Relaxed structures: MgY2Ag

In MgY2Ag, every Y atom was replaced by Sc, La or Lu. Each began in the structure of MgY2Ag, and the atoms and the lattice relaxed within its symmetry.

MgY2Ag (Fm-3m), relaxed in PBEsol+SOC (VASP):
{"group": "Fm-3m", "cell": {"a": 7.325}, "sites": [["Ag", "4b", 0, 0, 0.5], ["Mg", "4a", 0, 0, 0], ["Y", "8c", 0.25, 0.25, 0.25]]}

MgY2Ag (Fm-3m), relaxed in r2SCAN+SOC (our DFT code):
{"group": "Fm-3m", "cell": {"a": 7.431}, "sites": [["Ag", "4b", 0, 0, 0.5], ["Mg", "4a", 0, 0, 0], ["Y", "8c", 0.25, 0.25, 0.25]]}

MgSc2Ag (Fm-3m), relaxed in PBEsol (our DFT code):
{"group": "Fm-3m", "cell": {"a": 6.914}, "sites": [["Ag", "4b", 0, 0, 0.5], ["Mg", "4a", 0, 0, 0], ["Sc", "8c", 0.25, 0.25, 0.25]]}

MgSc2Ag (Fm-3m), relaxed in PBEsol+SOC (VASP):
{"group": "Fm-3m", "cell": {"a": 6.914}, "sites": [["Ag", "4b", 0, 0, 0.5], ["Mg", "4a", 0, 0, 0], ["Sc", "8c", 0.25, 0.25, 0.25]]}

MgSc2Ag (Fm-3m), relaxed in r2SCAN+SOC (our DFT code):
{"group": "Fm-3m", "cell": {"a": 6.983}, "sites": [["Ag", "4b", 0, 0, 0.5], ["Mg", "4a", 0, 0, 0], ["Sc", "8c", 0.25, 0.25, 0.25]]}

MgSc2Ag (Fm-3m), relaxed in OFR2 (VASP):
{"group": "Fm-3m", "cell": {"a": 6.93}, "sites": [["Ag", "4b", 0, 0, 0.5], ["Mg", "4a", 0, 0, 0], ["Sc", "8c", 0.25, 0.25, 0.25]]}

MgSc2Ag (Fm-3m), relaxed in HSE06 (our DFT code):
{"group": "Fm-3m", "cell": {"a": 7.003}, "sites": [["Ag", "4b", 0, 0, 0.5], ["Mg", "4a", 0, 0, 0], ["Sc", "8c", 0.25, 0.25, 0.25]]}

MgSc2Ag (Fm-3m), relaxed in AM05 (SIESTA):
{"group": "Fm-3m", "cell": {"a": 6.929}, "sites": [["Ag", "4b", 0, 0, 0.5], ["Mg", "4a", 0, 0, 0], ["Sc", "8c", 0.25, 0.25, 0.25]]}

MgLa2Ag (Fm-3m), relaxed in PBEsol (our DFT code):
{"group": "Fm-3m", "cell": {"a": 7.663}, "sites": [["Ag", "4b", 0, 0, 0.5], ["La", "8c", 0.25, 0.25, 0.25], ["Mg", "4a", 0, 0, 0]]}

MgLa2Ag (Fm-3m), relaxed in PBEsol+SOC (VASP):
{"group": "Fm-3m", "cell": {"a": 7.658}, "sites": [["Ag", "4b", 0, 0, 0.5], ["La", "8c", 0.25, 0.25, 0.25], ["Mg", "4a", 0, 0, 0]]}

MgLa2Ag (Fm-3m), relaxed in r2SCAN+SOC (our DFT code):
{"group": "Fm-3m", "cell": {"a": 7.802}, "sites": [["Ag", "4b", 0, 0, 0.5], ["La", "8c", 0.25, 0.25, 0.25], ["Mg", "4a", 0, 0, 0]]}

MgLa2Ag (Fm-3m), relaxed in OFR2 (VASP):
{"group": "Fm-3m", "cell": {"a": 7.705}, "sites": [["Ag", "4b", 0, 0, 0.5], ["La", "8c", 0.25, 0.25, 0.25], ["Mg", "4a", 0, 0, 0]]}

MgLa2Ag (Fm-3m), relaxed in HSE06 (our DFT code):
{"group": "Fm-3m", "cell": {"a": 7.841}, "sites": [["Ag", "4b", 0, 0, 0.5], ["La", "8c", 0.25, 0.25, 0.25], ["Mg", "4a", 0, 0, 0]]}

MgLa2Ag (Fm-3m), relaxed in AM05 (SIESTA):
{"group": "Fm-3m", "cell": {"a": 7.681}, "sites": [["Ag", "4b", 0, 0, 0.5], ["La", "8c", 0.25, 0.25, 0.25], ["Mg", "4a", 0, 0, 0]]}

MgLu2Ag (Fm-3m), relaxed in PBEsol (our DFT code):
{"group": "Fm-3m", "cell": {"a": 7.164}, "sites": [["Ag", "4b", 0, 0, 0.5], ["Lu", "8c", 0.25, 0.25, 0.25], ["Mg", "4a", 0, 0, 0]]}

MgLu2Ag (Fm-3m), relaxed in PBEsol+SOC (VASP):
{"group": "Fm-3m", "cell": {"a": 7.16}, "sites": [["Ag", "4b", 0, 0, 0.5], ["Lu", "8c", 0.25, 0.25, 0.25], ["Mg", "4a", 0, 0, 0]]}

MgLu2Ag (Fm-3m), relaxed in r2SCAN+SOC (our DFT code):
{"group": "Fm-3m", "cell": {"a": 7.226}, "sites": [["Ag", "4b", 0, 0, 0.5], ["Lu", "8c", 0.25, 0.25, 0.25], ["Mg", "4a", 0, 0, 0]]}

MgLu2Ag (Fm-3m), relaxed in OFR2 (VASP):
{"group": "Fm-3m", "cell": {"a": 7.176}, "sites": [["Ag", "4b", 0, 0, 0.5], ["Lu", "8c", 0.25, 0.25, 0.25], ["Mg", "4a", 0, 0, 0]]}

MgLu2Ag (Fm-3m), relaxed in HSE06 (our DFT code):
{"group": "Fm-3m", "cell": {"a": 7.306}, "sites": [["Ag", "4b", 0, 0, 0.5], ["Lu", "8c", 0.25, 0.25, 0.25], ["Mg", "4a", 0, 0, 0]]}

MgLu2Ag (Fm-3m), relaxed in AM05 (SIESTA):
{"group": "Fm-3m", "cell": {"a": 7.159}, "sites": [["Ag", "4b", 0, 0, 0.5], ["Lu", "8c", 0.25, 0.25, 0.25], ["Mg", "4a", 0, 0, 0]]}

MgSc2Ag (Fm-3m), held on the lattice of MgY2Ag, relaxed in r2SCAN (our DFT code):
{"group": "Fm-3m", "cell": {"a": 7.433}, "sites": [["Ag", "4b", 0, 0, 0.5], ["Mg", "4a", 0, 0, 0], ["Sc", "8c", 0.25, 0.25, 0.25]]}

MgSc2Ag (Fm-3m), held on the lattice of MgY2Ag, relaxed in PBEsol (our DFT code):
{"group": "Fm-3m", "cell": {"a": 7.329}, "sites": [["Ag", "4b", 0, 0, 0.5], ["Mg", "4a", 0, 0, 0], ["Sc", "8c", 0.25, 0.25, 0.25]]}

MgSc2Ag (Fm-3m), held on the lattice of MgY2Ag, relaxed in PBEsol+SOC (VASP):
{"group": "Fm-3m", "cell": {"a": 7.325}, "sites": [["Ag", "4b", 0, 0, 0.5], ["Mg", "4a", 0, 0, 0], ["Sc", "8c", 0.25, 0.25, 0.25]]}

MgSc2Ag (Fm-3m), held on the lattice of MgY2Ag, relaxed in r2SCAN+SOC (our DFT code):
{"group": "Fm-3m", "cell": {"a": 7.431}, "sites": [["Ag", "4b", 0, 0, 0.5], ["Mg", "4a", 0, 0, 0], ["Sc", "8c", 0.25, 0.25, 0.25]]}

MgSc2Ag (Fm-3m), held on the lattice of MgY2Ag, relaxed in OFR2 (VASP):
{"group": "Fm-3m", "cell": {"a": 7.357}, "sites": [["Ag", "4b", 0, 0, 0.5], ["Mg", "4a", 0, 0, 0], ["Sc", "8c", 0.25, 0.25, 0.25]]}

MgSc2Ag (Fm-3m), held on the lattice of MgY2Ag, relaxed in HSE06 (our DFT code):
{"group": "Fm-3m", "cell": {"a": 7.461}, "sites": [["Ag", "4b", 0, 0, 0.5], ["Mg", "4a", 0, 0, 0], ["Sc", "8c", 0.25, 0.25, 0.25]]}

MgSc2Ag (Fm-3m), held on the lattice of MgY2Ag, relaxed in AM05 (SIESTA):
{"group": "Fm-3m", "cell": {"a": 7.339}, "sites": [["Ag", "4b", 0, 0, 0.5], ["Mg", "4a", 0, 0, 0], ["Sc", "8c", 0.25, 0.25, 0.25]]}
